Mg5Rh6Bi (Cmmm)

The starting structure is a calculated one from the Alexandria database (agm006113442).

Method
Our DFT code relaxed the cell in r2SCAN, with our DFT code's soft PAW datasets, plane waves to 500 eV, Gaussian smearing of 0.1 eV. That geometry also served for the hybrid HSE06 (our DFT code). A copy was also relaxed with PBEsol (our DFT code) and the machine-learned potential PET-OMAD-S.

Computing times, on virtual CPUs of a shared AMD EPYC server
Method | k-points | One run
r2SCAN (our DFT code) | 8×8×5 | 92 s on 1 CPU
r2SCAN (VASP) | 8×8×5 | not given
PBEsol (our DFT code) | 8×8×5 | 64 s on 1 CPU
r2SCAN+SOC (our DFT code) | 8×8×5 | 60 s on 4 CPUs
HSE06 (our DFT code) | 8×8×5 | 49 s on 12 CPUs
HISS (our DFT code) | 8×8×5 | 2.1 min on 12 CPUs
PET-OMAD-S | n/a | under 1 s on 1 CPU
One run is the wall time to compute the 12-atom cell from scratch, at fixed geometry with those k-points, plus any analysis of its bands, orbitals and charges, which differs between methods.

HSE06 tends to make a metal's bands too wide and its moments too large, so a GGA is often nearer to measurement. The density of states is a broadened average over interpolated bands, and can be 20% or more from the value at the Fermi level itself.

Structure
The crystal is orthorhombic (Cmmm). Its primitive cell in POSCAR format:
Mg5Rh6Bi
1.0
2.2167 -6.6304 0
2.2167 6.6304 0
0 0 6.2541
Mg Rh Bi
5 6 1
Direct
0 0 0
0.6665 0.3335 0
0.3335 0.6665 0
0.6724 0.3276 0.5
0.3276 0.6724 0.5
0.5 0.5 0.2478
0.5 0.5 0.7522
0.8334 0.1666 0.247
0.1666 0.8334 0.753
0.1666 0.8334 0.247
0.8334 0.1666 0.753
0 0 0.5

Stability
At 0 K, PBEsol finds no imaginary vibration at the zone centre.

Properties
Property | r2SCAN | HSE06 | PBEsol | PET-OMAD-S
Formation energy (eV/atom) | −0.488 | n/a | −0.424 | −0.429
Volume per atom (Å³) | 15.32 | n/a | 15.18 | 15.20
Bulk modulus (GPa) | n/a | n/a | 136 | 128
Density of states within 0.4 eV of E_F (states/eV per atom) | 0.35 | 0.28 | 0.40 | n/a
Shear modulus (GPa) | n/a | n/a | 74 | 69
Debye temperature from elasticity (K) | n/a | n/a | 392 | 378
Highest phonon at Γ (cm⁻¹) | n/a | n/a | 329 | 325

It has no band gap in r2SCAN, and the states at the Fermi level are mainly Rh d. It has none in HSE06 or HISS either.